Relaxed structures: K2PtS2

In K2PtS2, a fraction x of the Pt atoms was replaced by Pd. Every composition used one cell of 10 atoms with 2 of these sites, and the atoms and the lattice relaxed.

K2PtS2 (Cmc21), relaxed in AM05 (VASP):
{"group": "Cmc2_1", "cell": {"a": 3.623, "b": 11.574, "c": 11.865}, "sites": [["K", "4a", 0, 0.0769, 0.9937], ["K", "4a", 0, 0.33, 0.7834], ["Pt", "4a", 0, 0.3706, 0.1231], ["S", "4a", 0, 0.0563, 0.728], ["S", "4a", 0, 0.2019, 0.5181]]}

K2PtS2 (Cmc21), relaxed in r2SCAN-L (VASP):
{"group": "Cmc2_1", "cell": {"a": 3.647, "b": 11.523, "c": 11.828}, "sites": [["K", "4a", 0, 0.0754, 0.9939], ["K", "4a", 0, 0.3287, 0.7841], ["Pt", "4a", 0, 0.37, 0.123], ["S", "4a", 0, 0.0535, 0.7306], ["S", "4a", 0, 0.2051, 0.5148]]}

K2PtS2 (Cmc21), relaxed in r2SCAN+D3(BJ)-ATM+SOC (our DFT code):
{"group": "Cmc2_1", "cell": {"a": 3.611, "b": 11.484, "c": 11.763}, "sites": [["K", "4a", 0, 0.0754, 0.9935], ["K", "4a", 0, 0.3289, 0.7842], ["Pt", "4a", 0, 0.3701, 0.123], ["S", "4a", 0, 0.0537, 0.7303], ["S", "4a", 0, 0.2048, 0.5153]]}

K2PtS2 (Cmc21), relaxed in HSE06 (our DFT code):
{"group": "Cmc2_1", "cell": {"a": 3.621, "b": 11.628, "c": 11.924}, "sites": [["K", "4a", 0, 0.0767, 0.9925], ["K", "4a", 0, 0.3295, 0.7847], ["Pt", "4a", 0, 0.3708, 0.1232], ["S", "4a", 0, 0.0546, 0.7284], ["S", "4a", 0, 0.2028, 0.5175]]}

K2PtS2 (Cmc21), relaxed in revPBE0 (our DFT code):
{"group": "Cmc2_1", "cell": {"a": 3.64, "b": 11.767, "c": 12.075}, "sites": [["K", "4a", 0, 0.0768, 0.9922], ["K", "4a", 0, 0.3294, 0.7845], ["Pt", "4a", 0, 0.371, 0.1233], ["S", "4a", 0, 0.0552, 0.7276], ["S", "4a", 0, 0.202, 0.5186]]}

K4PdPtS4 (Cm), relaxed in PBEsol (our DFT code):
{"group": "Cm", "cell": {"a": 11.459, "b": 3.615, "c": 11.742, "beta": 90.18}, "sites": [["K", "2a", 0.0776, 0, 0.0071], ["K", "2a", 0.1691, 0.5, 0.7147], ["K", "2a", 0.3295, 0, 0.2156], ["K", "2a", 0.423, 0.5, 0.507], ["Pd", "2a", 0.3709, 0, 0.8766], ["Pt", "2a", 0.1293, 0.5, 0.3773], ["S", "2a", 0.0545, 0, 0.271], ["S", "2a", 0.203, 0, 0.4839], ["S", "2a", 0.2969, 0.5, 0.9832], ["S", "2a", 0.4462, 0.5, 0.7708]]}

K4PdPtS4 (Cm), relaxed in AM05 (VASP):
{"group": "Cm", "cell": {"a": 11.571, "b": 3.623, "c": 11.862, "beta": 90.16}, "sites": [["K", "2a", 0.0776, 0, 0.0073], ["K", "2a", 0.1692, 0.5, 0.7153], ["K", "2a", 0.3292, 0, 0.2162], ["K", "2a", 0.4231, 0.5, 0.507], ["Pd", "2a", 0.3711, 0, 0.8765], ["Pt", "2a", 0.1291, 0.5, 0.3771], ["S", "2a", 0.0555, 0, 0.2723], ["S", "2a", 0.2019, 0, 0.4821], ["S", "2a", 0.298, 0.5, 0.9817], ["S", "2a", 0.4453, 0.5, 0.772]]}

K4PdPtS4 (Cm), relaxed in r2SCAN-L (VASP):
{"group": "Cm", "cell": {"a": 11.523, "b": 3.646, "c": 11.835, "beta": 90.24}, "sites": [["K", "2a", 0.0757, 0, 0.0073], ["K", "2a", 0.1713, 0.5, 0.7144], ["K", "2a", 0.3274, 0, 0.2158], ["K", "2a", 0.4248, 0.5, 0.5069], ["Pd", "2a", 0.3706, 0, 0.8764], ["Pt", "2a", 0.1295, 0.5, 0.3773], ["S", "2a", 0.0522, 0, 0.27], ["S", "2a", 0.2053, 0, 0.4852], ["S", "2a", 0.2945, 0.5, 0.9848], ["S", "2a", 0.4488, 0.5, 0.7693]]}

K4PdPtS4 (Cm), relaxed in r2SCAN+D3(BJ)-ATM+SOC (our DFT code):
{"group": "Cm", "cell": {"a": 11.485, "b": 3.611, "c": 11.768, "beta": 90.28}, "sites": [["K", "2a", 0.0754, 0, 0.0077], ["K", "2a", 0.1715, 0.5, 0.7145], ["K", "2a", 0.3273, 0, 0.2158], ["K", "2a", 0.4249, 0.5, 0.5072], ["Pd", "2a", 0.3707, 0, 0.8764], ["Pt", "2a", 0.1294, 0.5, 0.3772], ["S", "2a", 0.0523, 0, 0.2702], ["S", "2a", 0.2051, 0, 0.4846], ["S", "2a", 0.2945, 0.5, 0.9843], ["S", "2a", 0.4488, 0.5, 0.7695]]}

K4PdPtS4 (Cm), relaxed in HSE06 (our DFT code):
{"group": "Cm", "cell": {"a": 11.625, "b": 3.621, "c": 11.923, "beta": 90.23}, "sites": [["K", "2a", 0.0772, 0, 0.0086], ["K", "2a", 0.1701, 0.5, 0.7138], ["K", "2a", 0.3283, 0, 0.2151], ["K", "2a", 0.4235, 0.5, 0.5082], ["Pd", "2a", 0.3713, 0, 0.8763], ["Pt", "2a", 0.1288, 0.5, 0.377], ["S", "2a", 0.0536, 0, 0.272], ["S", "2a", 0.203, 0, 0.4825], ["S", "2a", 0.2967, 0.5, 0.9823], ["S", "2a", 0.4475, 0.5, 0.7715]]}

K4PdPtS4 (Cm), relaxed in revPBE0 (our DFT code):
{"group": "Cm", "cell": {"a": 11.763, "b": 3.642, "c": 12.073, "beta": 90.22}, "sites": [["K", "2a", 0.0774, 0, 0.0089], ["K", "2a", 0.1699, 0.5, 0.7139], ["K", "2a", 0.3285, 0, 0.2153], ["K", "2a", 0.4233, 0.5, 0.5084], ["Pd", "2a", 0.3714, 0, 0.8762], ["Pt", "2a", 0.1287, 0.5, 0.3769], ["S", "2a", 0.0544, 0, 0.2728], ["S", "2a", 0.2021, 0, 0.4815], ["S", "2a", 0.2974, 0.5, 0.9815], ["S", "2a", 0.4469, 0.5, 0.7722]]}

K2PdS2 (Cmc21), relaxed in AM05 (VASP):
{"group": "Cmc2_1", "cell": {"a": 3.623, "b": 11.566, "c": 11.857}, "sites": [["K", "4a", 0, 0.0776, 0.992], ["K", "4a", 0, 0.3298, 0.7851], ["Pd", "4a", 0, 0.3715, 0.1233], ["S", "4a", 0, 0.0538, 0.7277], ["S", "4a", 0, 0.202, 0.5183]]}

K2PdS2 (Cmc21), relaxed in r2SCAN-L (VASP):
{"group": "Cmc2_1", "cell": {"a": 3.645, "b": 11.524, "c": 11.839}, "sites": [["K", "4a", 0, 0.0755, 0.9919], ["K", "4a", 0, 0.3274, 0.7856], ["Pd", "4a", 0, 0.3712, 0.1234], ["S", "4a", 0, 0.0499, 0.7302], ["S", "4a", 0, 0.2056, 0.5152]]}

K2PdS2 (Cmc21), relaxed in revPBE0 (our DFT code):
{"group": "Cmc2_1", "cell": {"a": 3.644, "b": 11.759, "c": 12.072}, "sites": [["K", "4a", 0, 0.0773, 0.9905], ["K", "4a", 0, 0.3292, 0.7863], ["Pd", "4a", 0, 0.3718, 0.1236], ["S", "4a", 0, 0.0523, 0.7275], ["S", "4a", 0, 0.2027, 0.5184]]}
